Relaxed structures: Ba2CaMoO6

Films of Ba2CaMoO6 with (010) faces were cut to different thicknesses. Each has the bulk's composition, and bare surfaces. Indices refer to the conventional cell of the ordered crystal (C2/m). The in-plane lattice was held at the bulk's, and all atoms relaxed.

Ba2CaMoO6 (C2/m), relaxed in PBEsol:
{"group": "C2/m", "cell": {"a": 10.183, "b": 5.875, "c": 5.928, "beta": 125.35}, "sites": [["Ba", "4i", 0.2495, 0, 0.7471], ["Ca", "2a", 0, 0, 0], ["Mo", "2d", 0, 0.5, 0.5], ["O", "4i", 0.2281, 0.5, 0.7785], ["O", "8j", 0.0266, 0.2695, 0.2995]]}

The (010) surface of Ba2CaMoO6 (C2/m), 5.9 Å film, relaxed in PBEsol:
20
Lattice="8.305 0 0 -0.0258 5.9281 0 0 0 18.6454" pbc="T T F"
O 0.08 1.513 6.793
O 8.199 4.415 6.793
Mo -0.013 2.964 7.821
Ca 4.14 2.964 7.773
O 6.362 2.822 7.975
O 1.918 3.107 7.975
Ba 6.433 0.021 8.09
Ba 1.846 5.907 8.09
O 4.057 1.333 9.165
O 4.222 4.595 9.165
O 0.083 1.631 9.48
O 8.197 4.297 9.48
Ba 6.012 2.943 10.555
Ba 2.267 2.985 10.555
O 6.083 0.142 10.67
O 2.196 5.786 10.67
Mo 4.153 0 10.824
Ca 0 0 10.872
O 4.059 1.451 11.853
O 4.22 4.477 11.853

The (010) surface of Ba2CaMoO6 (C2/m), 5.9 Å film, relaxed in r2SCAN (doubtful):
20
Lattice="8.3713 0.009 0 -0.0196 5.9554 0 0 0 18.6454" pbc="T T F"
O 8.355 1.538 6.762
O -0.003 4.427 6.762
Mo -0.01 2.978 7.791
Ca 4.176 2.982 7.777
O 1.929 2.967 7.953
O 6.423 2.998 7.953
Ba 1.896 0.005 8.075
Ba 6.456 5.96 8.075
O 4.19 1.348 9.183
O 4.161 4.616 9.183
O 8.357 1.643 9.463
O -0.005 4.321 9.463
Ba 2.28 2.978 10.57
Ba 6.072 2.987 10.57
O 2.247 0.015 10.693
O 6.105 5.949 10.693
Ca 0 0 10.868
Mo 4.186 0.005 10.855
O 4.192 1.453 11.883
O 4.16 4.511 11.883

The (010) surface of Ba2CaMoO6 (C2/m), 8.8 Å film, relaxed in PBEsol:
30
Lattice="8.305 0 0 -0.0258 5.9281 0 0 0 21.5827" pbc="T T F"
O 8.164 1.517 6.595
O 0.115 4.411 6.595
Mo -0.013 2.964 7.631
O 1.917 2.778 7.888
O 6.362 3.15 7.888
Ba 1.79 0.04 8.004
Ca 4.14 2.964 8.027
Ba 6.489 5.888 8.004
O 8.189 1.582 9.227
O 0.09 4.346 9.227
O 4.34 1.316 9.398
O 3.939 4.612 9.398
Ca 0 0 10.791
Mo 4.153 0 10.791
O 2.262 0.248 10.791
Ba 6.433 2.943 10.791
Ba 1.846 2.985 10.791
O 6.017 5.68 10.791
O 4.34 1.316 12.184
O 3.939 4.612 12.184
O 8.189 1.582 12.356
O 0.09 4.346 12.356
Ba 1.79 0.04 13.579
Ca 4.14 2.964 13.555
Ba 6.489 5.888 13.579
O 1.917 2.778 13.694
O 6.362 3.15 13.694
Mo -0.013 2.964 13.951
O 8.164 1.517 14.988
O 0.115 4.411 14.988

The (010) surface of Ba2CaMoO6 (C2/m), 8.8 Å film, relaxed in r2SCAN:
30
Lattice="8.3713 0.009 0 -0.0196 5.9554 0 0 0 21.5827" pbc="T T F"
O 8.307 1.542 6.565
O 0.045 4.423 6.565
Mo -0.01 2.978 7.604
O 1.933 2.895 7.858
O 6.419 3.07 7.858
Ba 1.811 0.022 7.978
Ca 4.176 2.982 8
Ba 6.54 5.942 7.978
O 8.315 1.598 9.208
O 0.036 4.367 9.208
O 4.269 1.331 9.396
O 4.082 4.633 9.396
Ca 0 0 10.791
Mo 4.186 0.005 10.791
O 2.282 0.117 10.791
Ba 1.871 2.989 10.791
Ba 6.481 2.976 10.791
O 6.069 5.848 10.791
O 4.269 1.331 12.187
O 4.082 4.633 12.187
O 8.315 1.598 12.375
O 0.036 4.367 12.375
Ba 1.811 0.022 13.605
Ca 4.176 2.982 13.582
Ba 6.54 5.942 13.605
O 1.933 2.895 13.725
O 6.419 3.07 13.725
Mo -0.01 2.978 13.979
O 8.307 1.542 15.018
O 0.045 4.423 15.018

The (010) surface of Ba2CaMoO6 (C2/m), 11.7 Å film, relaxed in PBEsol:
40
Lattice="8.305 0 0 -0.0258 5.9281 0 0 0 24.52" pbc="T T F"
O 8.167 1.524 6.678
O 0.112 4.404 6.678
Mo -0.013 2.964 7.72
Ca 4.14 2.964 7.907
O 1.912 2.775 7.958
O 6.367 3.153 7.958
Ba 1.8 0.041 8.059
Ba 6.48 5.887 8.059
O 4.332 1.291 9.241
O 3.947 4.637 9.241
O 8.181 1.594 9.342
O 0.098 4.334 9.342
Mo 4.153 0 10.716
O 2.257 0.261 10.736
Ba 6.317 2.946 10.697
Ba 1.963 2.982 10.697
O 6.023 5.667 10.736
Ca 0 0 10.929
O 4.353 1.381 11.976
O 3.926 4.547 11.976
O 8.091 1.583 12.544
O 0.188 4.345 12.544
Ca 4.14 2.964 13.591
Ba 6.128 0.018 13.823
O 1.883 2.703 13.784
Mo -0.013 2.964 13.804
O 6.396 3.225 13.784
Ba 2.151 5.91 13.823
O 4.264 1.37 15.178
O 4.016 4.558 15.178
O 8.113 1.673 15.279
O 0.167 4.255 15.279
Ba 2.34 2.923 16.461
Ba 5.939 3.005 16.461
Ca 0 0 16.613
O 2.228 0.189 16.562
O 6.051 5.739 16.562
Mo 4.153 0 16.8
O 4.278 1.44 17.842
O 4.001 4.488 17.842

The (010) surface of Ba2CaMoO6 (C2/m), 11.7 Å film, relaxed in r2SCAN:
40
Lattice="8.3713 0.009 0 -0.0196 5.9554 0 0 0 24.52" pbc="T T F"
O 8.286 1.548 6.634
O 0.065 4.417 6.634
Mo -0.01 2.978 7.677
O 1.927 2.862 7.911
Ca 4.176 2.982 7.879
O 6.425 3.102 7.911
Ba 1.822 0.027 8.019
Ba 6.53 5.938 8.019
O 4.297 1.305 9.234
O 4.055 4.659 9.234
O 8.292 1.61 9.307
O 0.06 4.354 9.307
Mo 4.186 0.005 10.712
O 2.278 0.168 10.734
Ba 1.986 2.988 10.689
Ba 6.366 2.976 10.689
O 6.074 5.797 10.734
Ca 0 0 10.907
O 4.31 1.393 11.974
O 4.042 4.571 11.974
O 8.237 1.598 12.546
O 0.115 4.366 12.546
Ca 4.176 2.982 13.613
Ba 6.181 0.015 13.831
O 1.898 2.814 13.786
Mo -0.01 2.978 13.808
O 6.454 3.15 13.786
Ba 2.171 5.95 13.831
O 4.255 1.381 15.213
O 4.097 4.583 15.213
O 8.251 1.686 15.286
O 0.101 4.278 15.286
Ba 2.354 2.955 16.501
Ba 5.998 3.009 16.501
Ca 0 0 16.641
O 2.249 0.12 16.609
O 6.102 5.845 16.609
Mo 4.186 0.005 16.843
O 4.261 1.444 17.886
O 4.091 4.521 17.886
